Relaxed structures: Ca3PbF8

In Ca3PbF8, one Pb atom in 4 was replaced by Au or Bi. All runs used one cell of 48 atoms, in which the atoms and the lattice relaxed.

Au substituting for Pb in Ca3PbF8 (P4/mmm), 1 in 4, spin-polarized, relaxed in PBE:
{"group": "I4/mmm", "cell": {"a": 7.9, "c": 22.66}, "sites": [["Au", "2b", 0, 0, 0.5], ["Ca", "4d", 0, 0.5, 0.25], ["Ca", "4e", 0, 0, 0.2497], ["Ca", "16m", 0.2483, 0.2483, 0.3707], ["F", "16n", 0, 0.2425, 0.4322], ["F", "16n", 0, 0.2501, 0.3109], ["F", "16n", 0, 0.2504, 0.1902], ["F", "16n", 0, 0.2512, 0.0705], ["Pb", "2a", 0, 0, 0], ["Pb", "4c", 0, 0.5, 0]]}

Bi substituting for Pb in Ca3PbF8 (P4/mmm), 1 in 4, spin-polarized, relaxed in PBE:
{"group": "I4/mmm", "cell": {"a": 7.893, "c": 22.953}, "sites": [["Bi", "2b", 0, 0, 0.5], ["Ca", "4d", 0, 0.5, 0.25], ["Ca", "4e", 0, 0, 0.2501], ["Ca", "16m", 0.2497, 0.2497, 0.1308], ["F", "16n", 0, 0.2424, 0.4283], ["F", "16n", 0, 0.2497, 0.1903], ["F", "16n", 0, 0.2505, 0.3095], ["F", "16n", 0, 0.2516, 0.0708], ["Pb", "2a", 0, 0, 0], ["Pb", "4c", 0, 0.5, 0]]}
